Crystal record: Al7P4As2Sb (R3m)

Al7P4As2Sb was built from Ga7P4As2Sb (R3m; itself made from GaP by substitution) by replacing Ga by Al.

r2SCAN: meta-GGA DFT, gave the structure
HSE06: hybrid DFT, at the r2SCAN geometry

Computing times, on virtual CPUs of a shared AMD EPYC server
Method | k-points | One run
r2SCAN | 8×8×8 | 3.3 min on 1 CPU
HSE06 | 8×8×8 | 91 s on 16 CPUs
One run is the wall time to compute the 14-atom cell from scratch, at fixed geometry with those k-points, plus any analysis of its bands, orbitals and charges, which differs between methods.

Spin-orbit coupling is left out of the properties listed below, though the crystal holds Sb. The formation energy's elemental references include orthorhombic P. For the thermal conductivity, force constants were fitted to randomly displaced supercells, with k-meshes of their own, for the phonons' Boltzmann equation with three-phonon, four-phonon and isotope scattering. The crystal is perfect, ordered and at its 0 K volume, and conduction and scattering by electrons are left out. With r2SCAN or PBEsol, half of about 90 measured crystals came within a fifth and nine in ten within a factor of 2, not counting the softest and most anharmonic, for which no value is given. Where a gap was too narrow for Born charges, long-range dipole forces are left out, which in tests changed a value by up to about 10%. A random alloy can conduct several times less than an ordered one, and tens of times less if its masses differ widely. A learned potential lacks long-range dipole forces, and is typically 10 to 25% from DFT.

Property | r2SCAN | HSE06
Band gap (eV) | 0.35 | 0.64
Formation energy (eV/atom) | −0.606 | n/a
Volume per atom (Å³) | 22.35 | n/a
Mean lattice thermal conductivity at 300 K (W/(m K)) | 36.0 | n/a

In r2SCAN the valence edge is mainly Sb p; the conduction edge is mainly Al p. PBEsol in a DFT program disagrees on the band gap, giving 0.02 eV. The machine-learned potential PET-OMat-S disagrees on the mean lattice thermal conductivity at 300 K, giving 25.1 W/(m K).

At 0 K, r2SCAN finds no imaginary vibration at the zone centre.

data_Al7P4As2Sb
_symmetry_space_group_name_H-M 'R3m'
_symmetry_Int_Tables_number 160
_cell_length_a 3.98
_cell_length_b 3.98
_cell_length_c 68.442
_cell_angle_alpha 90
_cell_angle_beta 90
_cell_angle_gamma 120
loop_
_atom_site_label
_atom_site_fract_x
_atom_site_fract_y
_atom_site_fract_z
P1 0 0 0.0331
P2 0 0 0.1816
P3 0 0 0.6086
P4 0 0 0.3208
Al1 0 0 0.9984
Al2 0 0 0.7106
Al3 0 0 0.4254
Al4 0 0 0.147
Al5 0 0 0.859
Al6 0 0 0.5739
Al7 0 0 0.2861
As1 0 0 0.7465
As2 0 0 0.8949
Sb1 0 0 0.4641